Computed properties of InB2N2Sb (P3m1)

InB2N2Sb was built from InAl2N2P (P3m1; itself made from AlN by substitution) by replacing P by Sb, then replacing Al by B.

How was it computed?
r2SCAN+rVV10: meta-GGA DFT (VASP), gave the structure
RPA@r2SCAN: random-phase approximation (VASP), at the r2SCAN+rVV10 geometry

Computing times, on virtual CPUs of a shared Intel Xeon server
Method | k-points | One run
r2SCAN+rVV10 (VASP) | 13×13×4 | 3.8 min on 1 CPU
r2SCAN (VASP) | 13×13×4 | 3.7 min on 1 CPU
MS-B86bl (VASP) | 13×13×4 | 3 min on 1 CPU
HSE06 (VASP) | 10×10×4 | 7.3 min on 16 CPUs
N12-SX (VASP) | 10×10×4 | 7.9 min on 16 CPUs
RPA@r2SCAN (VASP) | n/a | 48 min on 16 CPUs
One run is the wall time to compute the 6-atom cell from scratch, at fixed geometry with those k-points, plus any analysis of its bands, orbitals and charges, which differs between methods. HSE06 (VASP) takes its exact exchange from every second k-point along each axis. N12-SX (VASP) takes its exact exchange from every second k-point along each axis. The RPA's time for a cell covers about twenty starts of its program, on the primitive cell and several k-meshes, which count as one run.

An atom moved by 1.1 Å as the cell relaxed, so its bonds may not be those that it was built with. A machine-learned potential finds that this structure, once disturbed, distorts and gains at least 304 meV per atom. The RPA's numerical error is about 5 meV per atom in a crystal with a clear gap and 15 in one without, or at times three times that, so it doesn't resolve smaller differences. The density of states is a broadened average over interpolated bands, and can be 20% or more from the value at the Fermi level itself.

Where are the atoms?
{"space_group": "P3m1 (No. 156)", "abc_angstrom": [2.916, 2.916, 11.692], "angles": [90, 90, 120], "sites": [["N", "1c", 0.6667, 0.3333, 0.851], ["N", "1a", 0, 0, 0.2964], ["B", "1c", 0.6667, 0.3333, 0.7394], ["B", "1b", 0.3333, 0.6667, 0.2965], ["Sb", "1b", 0.3333, 0.6667, 0.589], ["In", "1a", 0, 0, 0.9776]]}

What is known of its stability?
In r2SCAN+rVV10 it is unstable against its elements.

What does the calculation predict?
Property | Method and value
Formation energy (eV/atom) | r2SCAN+rVV10 gives 0.343, RPA@r2SCAN gives 0.440
Volume per atom (Å³) | r2SCAN+rVV10 gives 14.35
Density of states at E_F (states/eV per atom) | r2SCAN+rVV10 gives 0.14

It has no band gap in r2SCAN+rVV10. It has none in HSE06 or N12-SX either.